Relaxed structures: Ta3Fe

In Ta3Fe, every Fe atom was replaced by Co or Cu. Each began in the structure of Ta3Fe, and the atoms and the lattice relaxed within its symmetry.

Ta3Fe (P4/mmm), spin-polarized, relaxed in r2SCAN (our DFT code):
{"group": "P4/mmm", "cell": {"a": 3.161, "c": 6.513}, "sites": [["Fe", "1b", 0, 0, 0.5], ["Ta", "1a", 0, 0, 0], ["Ta", "2h", 0.5, 0.5, 0.2686]]}

Ta3Fe (P4/mmm), spin-polarized, relaxed in PBEsol (our DFT code):
{"group": "P4/mmm", "cell": {"a": 3.139, "c": 6.409}, "sites": [["Fe", "1b", 0, 0, 0.5], ["Ta", "1a", 0, 0, 0], ["Ta", "2h", 0.5, 0.5, 0.2677]]}

Ta3Fe (P4/mmm), spin-polarized, relaxed in SOGGA (VASP):
{"group": "P4/mmm", "cell": {"a": 3.132, "c": 6.407}, "sites": [["Fe", "1b", 0, 0, 0.5], ["Ta", "1a", 0, 0, 0], ["Ta", "2h", 0.5, 0.5, 0.2681]]}

Ta3Fe (P4/mmm), spin-polarized, relaxed in HSE06 (our DFT code):
{"group": "P4/mmm", "cell": {"a": 3.155, "c": 6.699}, "sites": [["Fe", "1b", 0, 0, 0.5], ["Ta", "1a", 0, 0, 0], ["Ta", "2h", 0.5, 0.5, 0.2685]]}

Ta3Co (P4/mmm), relaxed in PBEsol (our DFT code):
{"group": "P4/mmm", "cell": {"a": 3.176, "c": 6.249}, "sites": [["Co", "1b", 0, 0, 0.5], ["Ta", "1a", 0, 0, 0], ["Ta", "2h", 0.5, 0.5, 0.2654]]}

Ta3Co (P4/mmm), relaxed in SOGGA (VASP):
{"group": "P4/mmm", "cell": {"a": 3.169, "c": 6.245}, "sites": [["Co", "1b", 0, 0, 0.5], ["Ta", "1a", 0, 0, 0], ["Ta", "2h", 0.5, 0.5, 0.2657]]}

Ta3Co (P4/mmm), relaxed in HSE06 (our DFT code):
{"group": "P4/mmm", "cell": {"a": 3.177, "c": 6.356}, "sites": [["Co", "1b", 0, 0, 0.5], ["Ta", "1a", 0, 0, 0], ["Ta", "2h", 0.5, 0.5, 0.2673]]}

Ta3Cu (P4/mmm), relaxed in PBEsol (our DFT code):
{"group": "P4/mmm", "cell": {"a": 3.285, "c": 5.997}, "sites": [["Cu", "1b", 0, 0, 0.5], ["Ta", "1a", 0, 0, 0], ["Ta", "2h", 0.5, 0.5, 0.259]]}

Ta3Cu (P4/mmm), relaxed in SOGGA (VASP):
{"group": "P4/mmm", "cell": {"a": 3.277, "c": 6.0}, "sites": [["Cu", "1b", 0, 0, 0.5], ["Ta", "1a", 0, 0, 0], ["Ta", "2h", 0.5, 0.5, 0.2592]]}

Ta3Cu (P4/mmm), relaxed in HSE06 (our DFT code):
{"group": "P4/mmm", "cell": {"a": 3.303, "c": 6.084}, "sites": [["Cu", "1b", 0, 0, 0.5], ["Ta", "1a", 0, 0, 0], ["Ta", "2h", 0.5, 0.5, 0.2554]]}
